Sm2Co3Ge (P63/mmc)

The starting structure is that of Sc2Mn3Si (P63/mmc), with Sc replaced by Sm, Mn replaced by Co, and Si replaced by Ge.

VASP relaxed the atoms and the lattice in PBE, with PBE PAW potentials (Co, Ge_d, Sm_3), a 520 eV cutoff, Gaussian smearing of 0.1 eV and 6×6×3 k-points along the computed cell's own vectors. The spins are collinear and spin–orbit coupling is left out, so no moment has an orbital part. An atom's moment is the part within a sphere round it, so the atoms' moments needn't add up to the cell's. In a test, a search of spin orders like the one below ended with antiparallel spins for three in four known antiferromagnets, and with parallel ones for seven in eight ferromagnets.

Computing times, on virtual CPUs of a shared Intel Xeon server
Method | k-points | Work | Runs | Total CPU time
PBE (VASP) | 6×6×3 | 1 cell of 12 atoms, relaxed | 7 | 4.9 h
A total includes any relaxation, mostly from another method's geometry, and further runs for band edges, spin states, other properties or references, whose cells and meshes can differ.

The 4f electrons of Sm are frozen in the core, as in Sm³⁺, so no computed moment includes theirs. By Hund's rules the free ion has 0.71 μB, from spin and orbit together, and a crystal's field can lower that. The PBE formation energy is against the pure elements, each relaxed by the same method, and has no fitted corrections. In a test on known compounds, such values lay typically 0.05 eV per atom from measured enthalpies, and over 0.18 in one case of ten. It doesn't show whether the crystal is stable against other compounds.

The crystal is hexagonal (P63/mmc). Its 12-atom cell in fractional coordinates:
a, b, c = 5.325, 5.325, 7.981 Å; α, β, γ = 90°, 90°, 120°
Co 0.342 0.171 0.75
Co 0.658 0.829 0.25
Co 0.829 0.171 0.75
Co 0.171 0.829 0.25
Co 0.829 0.658 0.75
Co 0.171 0.342 0.25
Ge 0 0 0.5
Ge 0 0 0
Sm 0.6667 0.3333 0.064
Sm 0.3333 0.6667 0.936
Sm 0.3333 0.6667 0.564
Sm 0.6667 0.3333 0.436

Spin moments in μB, without the 4f electrons of Sm, in the same order of atoms:
PBE: 0.00 0.00 0.00 0.00 0.00 0.00 0.00 0.00 0.00 0.00 0.00 0.00

Net spin moment of the 12-atom cell, without the 4f electrons of Sm: PBE gives 0.00 μB
Formation energy: PBE gives −0.288 eV/atom
Volume: PBE gives 16.33 Å³ per atom

In PBE the state given has no atom with a moment of 0.1 μB or more, and no gap or one of under 0.1 eV. Its spins started with sizes of 2.5 μB on Co. The crystal was first relaxed from a start with parallel spins, and two other patterns of signs were then tried at that geometry. The first state is the one given. The nearest other had antiparallel spins that cancel, and lay within 1 meV per atom of Co of it, above or below. So small a difference leaves the true order open. The relaxation kept the symmetry of the atoms and their starting spins. Any distortions of under 0.02 Å were then averaged out.